Relaxed structures: HfZrSi2C4

Biaxial strain was applied to HfZrSi2C4 in the (0001) plane. Positive strain is tensile. Indices refer to the conventional cell of the ordered crystal (P3m1). The atoms and the rest of the lattice relaxed, so that the only stress is the imposed one.

HfZrSi2C4 (P3m1), relaxed in MS2 (VASP):
{"group": "P3m1", "cell": {"a": 3.313, "c": 11.02}, "sites": [["C", "1a", 0, 0, 0.0003], ["C", "1a", 0, 0, 0.5003], ["C", "1b", "1/3", "2/3", 0.2228], ["C", "1c", "2/3", "1/3", 0.7809], ["Hf", "1b", "1/3", "2/3", 0.4247], ["Si", "1a", 0, 0, 0.1739], ["Si", "1c", "2/3", "1/3", 0.9484], ["Zr", "1a", 0, 0, 0.7006]]}

HfZrSi2C4 (P3m1), +1.5% biaxial strain in the (0001) plane, relaxed in r2SCAN (VASP):
{"group": "P3m1", "cell": {"a": 3.377, "c": 10.93}, "sites": [["C", "1a", 0, 0, 0.4998], ["C", "1a", 0, 0, 0.9993], ["C", "1b", "1/3", "2/3", 0.2237], ["C", "1c", "2/3", "1/3", 0.7784], ["Hf", "1b", "1/3", "2/3", 0.4269], ["Si", "1a", 0, 0, 0.1743], ["Si", "1c", "2/3", "1/3", 0.947], ["Zr", "1a", 0, 0, 0.7026]]}

HfZrSi2C4 (P3m1), +1.5% biaxial strain in the (0001) plane, relaxed in PBEsol (VASP):
{"group": "P3m1", "cell": {"a": 3.361, "c": 10.893}, "sites": [["C", "1a", 0, 0, 0.4998], ["C", "1a", 0, 0, 0.9992], ["C", "1b", "1/3", "2/3", 0.2236], ["C", "1c", "2/3", "1/3", 0.7781], ["Hf", "1b", "1/3", "2/3", 0.4268], ["Si", "1a", 0, 0, 0.1753], ["Si", "1c", "2/3", "1/3", 0.9477], ["Zr", "1a", 0, 0, 0.7016]]}

HfZrSi2C4 (P3m1), +3% biaxial strain in the (0001) plane, relaxed in r2SCAN (VASP):
{"group": "P3m1", "cell": {"a": 3.427, "c": 10.829}, "sites": [["C", "1a", 0, 0, 0.4992], ["C", "1a", 0, 0, 0.9986], ["C", "1b", "1/3", "2/3", 0.2243], ["C", "1c", "2/3", "1/3", 0.7763], ["Hf", "1b", "1/3", "2/3", 0.4287], ["Si", "1a", 0, 0, 0.1748], ["Si", "1c", "2/3", "1/3", 0.9462], ["Zr", "1a", 0, 0, 0.7039]]}

HfZrSi2C4 (P3m1), +3% biaxial strain in the (0001) plane, relaxed in PBEsol (VASP):
{"group": "P3m1", "cell": {"a": 3.411, "c": 10.782}, "sites": [["C", "1a", 0, 0, 0.499], ["C", "1a", 0, 0, 0.9984], ["C", "1b", "1/3", "2/3", 0.224], ["C", "1c", "2/3", "1/3", 0.7759], ["Hf", "1b", "1/3", "2/3", 0.4287], ["Si", "1a", 0, 0, 0.176], ["Si", "1c", "2/3", "1/3", 0.9469], ["Zr", "1a", 0, 0, 0.703]]}

HfZrSi2C4 (P3m1), +4.5% biaxial strain in the (0001) plane, relaxed in r2SCAN (VASP):
{"group": "P3m1", "cell": {"a": 3.477, "c": 10.726}, "sites": [["C", "1a", 0, 0, 0.4986], ["C", "1a", 0, 0, 0.9979], ["C", "1b", "1/3", "2/3", 0.2248], ["C", "1c", "2/3", "1/3", 0.7741], ["Hf", "1b", "1/3", "2/3", 0.4306], ["Si", "1a", 0, 0, 0.1754], ["Si", "1c", "2/3", "1/3", 0.9453], ["Zr", "1a", 0, 0, 0.7053]]}

HfZrSi2C4 (P3m1), +4.5% biaxial strain in the (0001) plane, relaxed in PBEsol (VASP):
{"group": "P3m1", "cell": {"a": 3.461, "c": 10.667}, "sites": [["C", "1a", 0, 0, 0.4983], ["C", "1a", 0, 0, 0.9976], ["C", "1b", "1/3", "2/3", 0.2245], ["C", "1c", "2/3", "1/3", 0.7735], ["Hf", "1b", "1/3", "2/3", 0.4308], ["Si", "1a", 0, 0, 0.1767], ["Si", "1c", "2/3", "1/3", 0.9461], ["Zr", "1a", 0, 0, 0.7045]]}

HfZrSi2C4 (P3m1), +4.5% biaxial strain in the (0001) plane, relaxed in MS2 (VASP):
{"group": "P3m1", "cell": {"a": 3.462, "c": 10.707}, "sites": [["C", "1a", 0, 0, 0.4981], ["C", "1a", 0, 0, 0.9984], ["C", "1b", "1/3", "2/3", 0.2243], ["C", "1c", "2/3", "1/3", 0.7746], ["Hf", "1b", "1/3", "2/3", 0.4303], ["Si", "1a", 0, 0, 0.1758], ["Si", "1c", "2/3", "1/3", 0.9461], ["Zr", "1a", 0, 0, 0.7044]]}

HfZrSi2C4 (P3m1), +4.5% biaxial strain in the (0001) plane, other dimensions held, relaxed in r2SCAN (VASP):
{"group": "P3m1", "cell": {"a": 3.477, "c": 11.028}, "sites": [["C", "1a", 0, 0, 0.4994], ["C", "1a", 0, 0, 0.9988], ["C", "1b", "1/3", "2/3", 0.2256], ["C", "1c", "2/3", "1/3", 0.7759], ["Hf", "1b", "1/3", "2/3", 0.4294], ["Si", "1a", 0, 0, 0.174], ["Si", "1c", "2/3", "1/3", 0.9449], ["Zr", "1a", 0, 0, 0.7039]]}

HfZrSi2C4 (P3m1), +4.5% biaxial strain in the (0001) plane, other dimensions held, relaxed in PBEsol (VASP):
{"group": "P3m1", "cell": {"a": 3.461, "c": 11.0}, "sites": [["C", "1a", 0, 0, 0.4993], ["C", "1a", 0, 0, 0.9987], ["C", "1b", "1/3", "2/3", 0.2255], ["C", "1c", "2/3", "1/3", 0.7755], ["Hf", "1b", "1/3", "2/3", 0.4295], ["Si", "1a", 0, 0, 0.1751], ["Si", "1c", "2/3", "1/3", 0.9455], ["Zr", "1a", 0, 0, 0.7029]]}
